Crystal record: Pb2NiAsO6 (I4/mmm)

The starting structure is that of Sr2CoSbO6 (I4/mmm), with Co replaced by Ni, Sb replaced by As, and Sr replaced by Pb.

VASP relaxed the atoms and the lattice in PBE+U, with PBE PAW potentials (O, Ni_pv, As, Pb_d), a 520 eV cutoff, Gaussian smearing of 0.05 eV, U = 6.2 eV on Ni d and 4×4×3 k-points along the computed cell's own vectors. r2SCAN was run once at that geometry, with no U, from the same starting spins. The spins are collinear and spin–orbit coupling is left out, so no moment has an orbital part. An atom's moment is the part within a sphere round it, so the atoms' moments needn't add up to the cell's. In a test, such moments on V to Ni lay typically 0.2 to 0.4 μB from measured ordered moments. In a test, a search of spin orders like the one below ended with antiparallel spins for three in four known antiferromagnets, and with parallel ones for seven in eight ferromagnets.

Computing times, on virtual CPUs of a shared Intel Xeon server
Method | k-points | Work | Runs | Total CPU time
PBE+U (VASP) | 4×4×3 | 1 cell of 20 atoms, relaxed | 18 | 5 h
r2SCAN (VASP) | 4×4×3 | 1 cell of 20 atoms, fixed geometry | 1 | 30 min
A total includes any relaxation, mostly from another method's geometry, and further runs for band edges, spin states, other properties or references, whose cells and meshes can differ.

A machine-learned potential finds that the relaxed structure, once disturbed, distorts and gains about 38 meV per atom or more. The relaxed crystal lies within 0.1 Å of the higher symmetry Fm-3m. In a test of crystals so near a higher symmetry, about one in twenty had stopped over 1 meV per atom short of its minimum. In a metal, r2SCAN tends to overstate moments. The PBE+U formation energy is against the pure elements, each relaxed by the same method but with no U on Ni. It includes the fitted corrections of Wang et al. (2021) that the Materials Project uses: −0.687 eV for each O and −2.541 eV for each Ni. In a test on known compounds, such values lay typically 0.05 eV per atom from measured enthalpies, and over 0.18 in one case of ten. It doesn't show whether the crystal is stable against other compounds.

The crystal is tetragonal (I4/mmm). Its 20-atom cell in JSON:
{"lattice_angstrom": [[-2.7791, 2.7791, 3.9303], [2.7791, -2.7791, 3.9303], [5.548, 5.548, 0.0]], "species": ["O", "O", "O", "O", "O", "O", "O", "O", "O", "O", "O", "O", "Ni", "Ni", "As", "As", "Pb", "Pb", "Pb", "Pb"], "fractional": [[0.7634, 0.2366, 0.0], [0.2366, 0.7634, 0.0], [0.0, 0.0, 0.2368], [0.5, 0.5, 0.2632], [0.2366, 0.2366, 0.0], [0.7634, 0.7634, 0.0], [0.2634, 0.7366, 0.5], [0.7366, 0.2634, 0.5], [0.5, 0.5, 0.7368], [0.0, 0.0, 0.7632], [0.7366, 0.7366, 0.5], [0.2634, 0.2634, 0.5], [0.5, 0.5, 0.0], [0.0, 0.0, 0.5], [0.0, 0.0, 0.0], [0.5, 0.5, 0.5], [0.0, 0.5, 0.25], [0.5, 0.0, 0.25], [0.5, 0.0, 0.75], [0.0, 0.5, 0.75]]}

Spin moments in μB, in the same order of atoms:
PBE+U: 0.01 0.01 −0.01 0.01 0.01 0.01 −0.01 −0.01 0.01 −0.01 −0.01 −0.01 1.80 −1.80 0.02 −0.02 0.00 0.00 0.00 0.00
r2SCAN: 0.08 0.08 −0.04 0.04 0.08 0.08 −0.08 −0.08 0.04 −0.04 −0.08 −0.08 1.77 −1.77 0.02 −0.02 0.00 0.00 0.00 0.00

Net spin moment of the 20-atom cell: PBE+U gives 0.00 μB, r2SCAN gives 0.00 μB
Formation energy: PBE+U gives −1.369 eV/atom
Volume: PBE+U gives 12.12 Å³ per atom

In PBE+U the state given has antiparallel spins that cancel, and no gap or one of under 0.1 eV. Its spins started with sizes of 1 μB on Ni. The cell was doubled to hold this order. The crystal was first relaxed from a start with parallel spins, and two other patterns of signs were then tried at that geometry. The lower lay 2 meV per atom of Ni below the first state, so it was relaxed in its turn and is the one given. The first had parallel spins, with a net moment of 5.75 μB for this cell. So small a difference leaves the true order open. The relaxation kept the symmetry of the atoms and their starting spins. Any distortions of under 0.02 Å were then averaged out.